Computed properties of NaLiGe2 (Imm2)

This crystal was modelled from NaLiC2 (Imm2; itself made from LiC by substitution) by replacing C by Ge.

Method
Quantum ESPRESSO relaxed the cell in PBEsol, with GBRV 1.5 ultrasoft PBEsol pseudopotentials, cutoffs of 40 Ry for the orbitals and 320 Ry for the density, and Gaussian smearing of 0.1 eV. A copy was also relaxed with PBE (GPAW).

Computing times, on virtual CPUs of a shared server
Method | k-points | One run
PBEsol (Quantum ESPRESSO) | 11×11×11 | 2.4 min on 2 CPUs
PBE (GPAW) | 11×11×11 | not given
SCAN (VASP) | 11×11×11 | not given
One run is the wall time to compute the 4-atom cell from scratch, at fixed geometry with those k-points, plus any analysis of its bands, orbitals and charges, which differs between methods.

The cell's proportions changed by 29% as it relaxed. A machine-learned potential finds that this structure, once disturbed, distorts and gains at least 189 meV per atom. The density of states is a broadened average over interpolated bands, and can be 20% or more from the value at the Fermi level itself.

Structure
The crystal is orthorhombic (Imm2). Its primitive cell in POSCAR format:
NaLiGe2
1.0
-2.2976 3.5198 3.1784
2.2976 -3.5198 3.1784
2.2976 3.5198 -3.1784
Li Ge Na
1 2 1
Direct
0.2475 0.7475 0.5
0.8418 0.0025 0.8393
0.1632 0.0025 0.1607
0.7475 0.2475 0.5

Stability
In PBEsol it is unstable against its elements.

Properties
Method | Formation energy (eV/atom) | Volume per atom (Å³) | Density of states at E_F (states/eV per atom)
PBEsol | 0.099 | 25.70 | 0.15
PBE | 0.061 | 27.33 | 0.10

It has no band gap in PBEsol, and the states at the Fermi level are mainly Ge p. The machine-learned potential SevenNet-l3i5 has no result, as its cell changes shape by over a third as it relaxes.